Orthorhombic Sr2CoO3H from first principles

Sr2CoO3H was derived from Sr2VO3H (Immm) by replacing V by Co.

The geometry is from r2SCAN (our DFT code, 500 eV cutoff) under symmetry constraints. Single-point runs followed with the hybrid HSE06 (VASP). Values from PBEsol (our DFT code) follow a separate relaxation.

Computing times, on virtual CPUs of a shared AMD EPYC server
Method | k-points | One run
r2SCAN (our DFT code) | 11×11×11 | 2.4 min on 1 CPU
PBEsol (our DFT code) | 11×11×11 | 81 s on 1 CPU
r2SCAN+SOC (VASP) | 11×11×11 | not given
rMS-RPBEl (VASP) | 11×11×11 | not given
r2SCAN+rVV10 (VASP) | 11×11×11 | not given
HSE06 (VASP) | 6×6×6 | not given
One run is the wall time to compute the 7-atom cell from scratch, at fixed geometry with those k-points, plus any analysis of its bands, orbitals and charges, which differs between methods.

r2SCAN tends to overstate a metal's moments. Bulk Sr2CoO3H was computed with parallel spins. At its relaxed geometry under PBEsol, the lower of two antiparallel starts ends within 15 meV per magnetic atom, so the true order is left open.

{"space_group": "Immm (No. 71)", "abc_angstrom": [3.515, 3.841, 12.596], "angles": [90, 90, 90], "sites": [["H", "2b", 0.5, 0, 0], ["O", "2d", 0, 0.5, 0], ["O", "4i", 0, 0, 0.1546], ["Co", "2a", 0, 0, 0], ["Sr", "4i", 0, 0, 0.3545]]}

Method | Formation energy (eV/atom) | Spin moment per atom (μB) | Volume per atom (Å³) | Bulk modulus (GPa)
r2SCAN | −2.040 | 0.16 | 12.15 | 98
HSE06 | n/a | 0.05 | n/a | n/a
PBEsol | −1.924 | 0.16 | 11.82 | 126

It has no band gap in r2SCAN, and the states at the Fermi level are mainly Co d and O p. The hybrid HSE12s in our DFT code has no result, as its electronic state failed the program's own checks. The hybrid HSE06 in our DFT code has no result, as its electronic state failed the program's own checks.

At 0 K, PBEsol finds no imaginary vibration at the zone centre, though the machine-learned potential SevenNet-l3i5 finds it unstable, with imaginary vibration at the zone centre (down to 525i cm⁻¹).